Relaxed structures: Ti3Te4

Hydrostatic pressure was applied to Ti3Te4. The atoms and the lattice relaxed at each pressure.

Ti3Te4 (C2/m), relaxed in r2SCAN (VASP):
{"group": "C2/m", "cell": {"a": 14.37, "b": 3.844, "c": 7.088, "beta": 119.52}, "sites": [["Te", "4i", 0.1086, 0, 0.7671], ["Te", "4i", 0.1341, 0.5, 0.3082], ["Ti", "2a", 0, 0, 0], ["Ti", "4i", 0.2465, 0, 0.1998]]}

Ti3Te4 (C2/m), at 1.5 GPa, relaxed in r2SCAN (VASP):
{"group": "C2/m", "cell": {"a": 14.262, "b": 3.81, "c": 7.031, "beta": 119.41}, "sites": [["Te", "4i", 0.1074, 0, 0.45], ["Te", "4i", 0.1342, 0.5, 0.9582], ["Ti", "2a", 0, 0, 0], ["Ti", "4i", 0.2469, 0, 0.2938]]}

Ti3Te4 (C2/m), at 1.5 GPa, relaxed in PBEsol (VASP) (doubtful: the result may have an error that comes from the set-up or the analysis):
{"group": "C2/m", "cell": {"a": 14.049, "b": 3.7, "c": 6.918, "beta": 118.86}, "sites": [["Te", "4i", 0.1038, 0, 0.4477], ["Te", "4i", 0.135, 0.5, 0.954], ["Ti", "2a", 0, 0, 0], ["Ti", "4i", 0.2477, 0, 0.2966]]}

Ti3Te4 (C2/m), at 1.5 GPa, relaxed in GAM (VASP):
{"group": "C2/m", "cell": {"a": 14.514, "b": 3.69, "c": 7.156, "beta": 117.54}, "sites": [["Te", "4i", 0.1023, 0, 0.7581], ["Te", "4i", 0.136, 0.5, 0.2994], ["Ti", "2a", 0, 0, 0], ["Ti", "4i", 0.2437, 0, 0.1693]]}

Ti3Te4 (C2/m), at 3 GPa, relaxed in r2SCAN (VASP):
{"group": "C2/m", "cell": {"a": 14.162, "b": 3.779, "c": 6.979, "beta": 119.25}, "sites": [["Te", "4i", 0.1063, 0, 0.4501], ["Te", "4i", 0.1342, 0.5, 0.9568], ["Ti", "2a", 0, 0, 0], ["Ti", "4i", 0.2472, 0, 0.2943]]}

Ti3Te4 (C2/m), at 3 GPa, relaxed in PBEsol (VASP) (doubtful: the result may have an error that comes from the set-up or the analysis):
{"group": "C2/m", "cell": {"a": 13.967, "b": 3.67, "c": 6.879, "beta": 118.8}, "sites": [["Te", "4i", 0.103, 0, 0.4477], ["Te", "4i", 0.135, 0.5, 0.9525], ["Ti", "2a", 0, 0, 0], ["Ti", "4i", 0.2477, 0, 0.297]]}

Ti3Te4 (C2/m), at 3 GPa, relaxed in GAM (VASP):
{"group": "C2/m", "cell": {"a": 14.49, "b": 3.644, "c": 7.005, "beta": 118.36}, "sites": [["Te", "4i", 0.1009, 0, 0.7568], ["Te", "4i", 0.1376, 0.5, 0.3105], ["Ti", "2a", 0, 0, 0], ["Ti", "4i", 0.2461, 0, 0.1781]]}

Ti3Te4 (C2/m), at 4.5 GPa, relaxed in r2SCAN (VASP):
{"group": "C2/m", "cell": {"a": 14.073, "b": 3.749, "c": 6.937, "beta": 119.16}, "sites": [["Te", "4i", 0.1053, 0, 0.45], ["Te", "4i", 0.1343, 0.5, 0.9555], ["Ti", "2a", 0, 0, 0], ["Ti", "4i", 0.2473, 0, 0.2948]]}

Ti3Te4 (C2/m), at 4.5 GPa, relaxed in GAM (VASP):
{"group": "C2/m", "cell": {"a": 14.446, "b": 3.594, "c": 6.932, "beta": 118.59}, "sites": [["Te", "4i", 0.0999, 0, 0.7553], ["Te", "4i", 0.1379, 0.5, 0.3155], ["Ti", "2a", 0, 0, 0], ["Ti", "4i", 0.2466, 0, 0.1802]]}
